Relaxed structures: Sn4S2SeTe

Biaxial strain was applied to Sn4S2SeTe in the (100) plane. Positive strain is tensile. Indices refer to the conventional cell of the ordered crystal (Pm). The atoms and the rest of the lattice relaxed, so that the only stress is the imposed one.

Sn4S2SeTe (Pm), -1% biaxial strain in the (100) plane, relaxed in rev-vdW-DF2 (VASP):
{"group": "Pm", "cell": {"a": 4.658, "b": 4.119, "c": 11.485, "beta": 90.44}, "sites": [["S", "1a", 0.2282, 0, 0.144], ["S", "1a", 0.7573, 0, 0.6559], ["Se", "1b", 0.2521, 0.5, 0.8601], ["Sn", "1a", 0.1924, 0, 0.3724], ["Sn", "1a", 0.8508, 0, 0.881], ["Sn", "1b", 0.3921, 0.5, 0.621], ["Sn", "1b", 0.5874, 0.5, 0.1041], ["Te", "1b", 0.7397, 0.5, 0.3616]]}

Sn4S2SeTe (Pm), -0.5% biaxial strain in the (100) plane, relaxed in rev-vdW-DF2 (VASP):
{"group": "Pm", "cell": {"a": 4.628, "b": 4.14, "c": 11.543, "beta": 90.46}, "sites": [["S", "1a", 0.2282, 0, 0.1441], ["S", "1a", 0.757, 0, 0.656], ["Se", "1b", 0.2528, 0.5, 0.86], ["Sn", "1a", 0.1945, 0, 0.3714], ["Sn", "1a", 0.8491, 0, 0.8801], ["Sn", "1b", 0.3898, 0.5, 0.6219], ["Sn", "1b", 0.5892, 0.5, 0.105], ["Te", "1b", 0.7393, 0.5, 0.3616]]}

Sn4S2SeTe (Pm), +0.5% biaxial strain in the (100) plane, relaxed in rev-vdW-DF2 (VASP):
{"group": "Pm", "cell": {"a": 4.571, "b": 4.182, "c": 11.659, "beta": 90.54}, "sites": [["S", "1a", 0.2289, 0, 0.1441], ["S", "1a", 0.7553, 0, 0.6562], ["Se", "1b", 0.2536, 0.5, 0.8596], ["Sn", "1a", 0.2002, 0, 0.3693], ["Sn", "1a", 0.8449, 0, 0.8783], ["Sn", "1b", 0.3836, 0.5, 0.6236], ["Sn", "1b", 0.594, 0.5, 0.1071], ["Te", "1b", 0.7396, 0.5, 0.3617]]}

Sn4S2SeTe (Pm), +1% biaxial strain in the (100) plane, relaxed in rev-vdW-DF2 (VASP):
{"group": "Pm", "cell": {"a": 4.546, "b": 4.202, "c": 11.717, "beta": 90.55}, "sites": [["S", "1a", 0.2292, 0, 0.1443], ["S", "1a", 0.755, 0, 0.6564], ["Se", "1b", 0.2539, 0.5, 0.8594], ["Sn", "1a", 0.2021, 0, 0.3683], ["Sn", "1a", 0.843, 0, 0.8775], ["Sn", "1b", 0.3815, 0.5, 0.6245], ["Sn", "1b", 0.5959, 0.5, 0.108], ["Te", "1b", 0.7394, 0.5, 0.3616]]}

Sn4S2SeTe (Pm), +1% biaxial strain in the (100) plane, other dimensions held, relaxed in rev-vdW-DF2 (VASP):
{"group": "Pm", "cell": {"a": 4.599, "b": 4.202, "c": 11.717, "beta": 90.49}, "sites": [["S", "1a", 0.2297, 0, 0.1442], ["S", "1a", 0.7551, 0, 0.657], ["Se", "1b", 0.2533, 0.5, 0.8593], ["Sn", "1a", 0.1964, 0, 0.3682], ["Sn", "1a", 0.8481, 0, 0.878], ["Sn", "1b", 0.3875, 0.5, 0.6246], ["Sn", "1b", 0.5913, 0.5, 0.1076], ["Te", "1b", 0.7388, 0.5, 0.3611]]}
